Relaxed structures: Ni2InGa2

Films of Ni2InGa2 were cut with (0001) or (10-10) faces. Each has the bulk's composition, and bare surfaces. Indices refer to the conventional cell of the ordered crystal (P-3m1). The in-plane lattice was held at the bulk's, and all atoms relaxed.

Ni2InGa2 (P-3m1), relaxed in r2SCAN:
{"group": "P-3m1", "cell": {"a": 4.245, "c": 4.838}, "sites": [["Ga", "2d", "1/3", "2/3", 0.6401], ["In", "1a", 0, 0, 0], ["Ni", "2d", "1/3", "2/3", 0.1482]]}

Ni2InGa2 (P-3m1), relaxed in PBEsol:
{"group": "P-3m1", "cell": {"a": 4.231, "c": 4.827}, "sites": [["Ga", "2d", "1/3", "2/3", 0.64], ["In", "1a", 0, 0, 0], ["Ni", "2d", "1/3", "2/3", 0.1477]]}

Ni2InGa2 (P-3m1), relaxed in r2SCAN+rVV10:
{"group": "P-3m1", "cell": {"a": 4.226, "c": 4.826}, "sites": [["Ga", "2d", "1/3", "2/3", 0.6403], ["In", "1a", 0, 0, 0], ["Ni", "2d", "1/3", "2/3", 0.1487]]}

The (0001) surface of Ni2InGa2 (P-3m1), 9.7 Å film, relaxed in r2SCAN:
10
Lattice="4.2452 0 0 -2.1226 3.6764 0 0 0 21.3024" pbc="T T F"
Ga 0 2.451 6.593
Ni 2.123 1.225 7.43
In 0 0 8.132
Ni 0 2.451 9.064
Ga 2.123 1.225 9.878
Ga 0 2.451 11.425
Ni 2.123 1.225 12.239
In 0 0 13.171
Ni 0 2.451 13.872
Ga 2.123 1.225 14.709

The (0001) surface of Ni2InGa2 (P-3m1), 9.7 Å film, relaxed in PBEsol:
10
Lattice="4.2311 0 0 -2.1156 3.6643 0 0 0 21.3024" pbc="T T F"
Ga 0 2.443 6.594
Ni 2.116 1.221 7.431
In 0 0 8.15
Ni 0 2.443 9.067
Ga 2.116 1.221 9.879
Ga 0 2.443 11.423
Ni 2.116 1.221 12.236
In 0 0 13.153
Ni 0 2.443 13.871
Ga 2.116 1.221 14.709

The (0001) surface of Ni2InGa2 (P-3m1), 9.7 Å film, relaxed in r2SCAN+rVV10:
10
Lattice="4.2259 0 0 -2.1129 3.6597 0 0 0 21.3024" pbc="T T F"
Ga 0 2.44 6.598
Ni 2.113 1.22 7.435
In 0 0 8.148
Ni 0 2.44 9.066
Ga 2.113 1.22 9.882
Ga 0 2.44 11.421
Ni 2.113 1.22 12.236
In 0 0 13.154
Ni 0 2.44 13.868
Ga 2.113 1.22 14.705

The (10-10) surface of Ni2InGa2 (P-3m1), 11.0 Å film, relaxed in r2SCAN:
15
Lattice="4.2452 0 0 0 4.838 0 0 0 22.7714" pbc="T T F"
Ga 0 3.094 6.582
Ni 0 0.764 6.657
In 2.123 0.007 7.556
Ni 0 4.131 8.947
Ga 0 1.733 8.977
Ni 2.123 0.711 10.113
Ga 2.123 3.107 10.108
In 0 0 11.386
Ga 2.123 1.731 12.663
Ni 2.123 4.127 12.658
Ni 0 0.707 13.824
Ga 0 3.105 13.795
In 2.123 4.831 15.216
Ni 0 4.074 16.114
Ga 0 1.744 16.19

The (10-10) surface of Ni2InGa2 (P-3m1), 11.0 Å film, relaxed in PBEsol:
15
Lattice="4.2311 0 0 0 4.8272 0 0 0 22.7714" pbc="T T F"
Ga 0 3.091 6.579
Ni 0 0.767 6.677
In 2.116 4.82 7.567
Ga 0 1.728 8.985
Ni 0 4.122 8.956
Ni 2.116 0.703 10.114
Ga 2.116 3.096 10.118
In 0 0 11.386
Ga 2.116 1.731 12.654
Ni 2.116 4.124 12.658
Ni 0 0.705 13.815
Ga 0 3.099 13.787
In 2.116 0.007 15.204
Ni 0 4.061 16.094
Ga 0 1.737 16.193

The (10-10) surface of Ni2InGa2 (P-3m1), 11.0 Å film, relaxed in r2SCAN+rVV10:
15
Lattice="4.2259 0 0 0 4.8254 0 0 0 22.7714" pbc="T T F"
Ga 0 3.092 6.601
Ni 0 0.769 6.667
In 2.113 0.012 7.575
Ga 0 1.731 8.989
Ni 0 4.122 8.956
Ni 2.113 0.713 10.121
Ga 2.113 3.102 10.118
In 0 0 11.386
Ga 2.113 1.724 12.654
Ni 2.113 4.113 12.65
Ni 0 0.704 13.815
Ga 0 3.095 13.782
In 2.113 4.813 15.197
Ni 0 4.056 16.104
Ga 0 1.733 16.17
